Relaxed structures: Ca2Cu2AsSb

Superlattices of Ca2Cu2AsSb and Ba2Cu2AsSb were built with (001) interfaces. Each has n planes of Ca and then n of Ba, and n was varied. Indices refer to the conventional cell of the ordered crystal (Pmma). On the hexagonal axes of the simpler crystal in which As and Sb aren't told apart, (001) is of the type {10-10}. Each stands free: its atoms and lattice relaxed, so the two kinds of layer share one in-plane lattice. The two pure crystals are given unstrained, in the same structure.

BaCaCu2AsSb (Pmma), 1 + 1 superlattice, relaxed in PBEsol (VASP):
{"group": "Pmma", "cell": {"a": 8.738, "b": 4.359, "c": 7.537}, "sites": [["As", "2e", 0.25, 0, 0.3325], ["Ba", "2a", 0, 0, 0], ["Ca", "2d", 0, 0.5, 0.5], ["Cu", "2e", 0.25, 0, 0.642], ["Cu", "2f", 0.25, 0.5, 0.1827], ["Sb", "2f", 0.25, 0.5, 0.8172]]}

BaCaCu2AsSb (Pmm2), 2 + 2 superlattice, relaxed in PBEsol (VASP):
{"group": "Pmm2", "cell": {"a": 4.349, "b": 8.706, "c": 15.096}, "sites": [["As", "1a", 0, 0, 0.1726], ["As", "1a", 0, 0, 0.6557], ["As", "1b", 0, 0.5, 0.338], ["As", "1b", 0, 0.5, 0.8333], ["Ba", "2g", 0, 0.2518, 0.0045], ["Ba", "2h", 0.5, 0.2496, 0.7452], ["Ca", "2g", 0, 0.2492, 0.495], ["Ca", "2h", 0.5, 0.2489, 0.2547], ["Cu", "1a", 0, 0, 0.3276], ["Cu", "1a", 0, 0, 0.8221], ["Cu", "1b", 0, 0.5, 0.1831], ["Cu", "1b", 0, 0.5, 0.6677], ["Cu", "1c", 0.5, 0, 0.0972], ["Cu", "1c", 0.5, 0, 0.583], ["Cu", "1d", 0.5, 0.5, 0.4065], ["Cu", "1d", 0.5, 0.5, 0.9125], ["Sb", "1c", 0.5, 0, 0.4149], ["Sb", "1c", 0.5, 0, 0.9171], ["Sb", "1d", 0.5, 0.5, 0.0959], ["Sb", "1d", 0.5, 0.5, 0.5739]]}

Ba2Cu2AsSb (Pmma), relaxed in PBEsol (VASP):
{"group": "Pmma", "cell": {"a": 9.317, "b": 4.409, "c": 7.652}, "sites": [["As", "2e", 0.25, 0, 0.332], ["Ba", "2a", 0, 0, 0], ["Ba", "2d", 0, 0.5, 0.5], ["Cu", "2e", 0.25, 0, 0.6505], ["Cu", "2f", 0.25, 0.5, 0.1811], ["Sb", "2f", 0.25, 0.5, 0.8339]]}
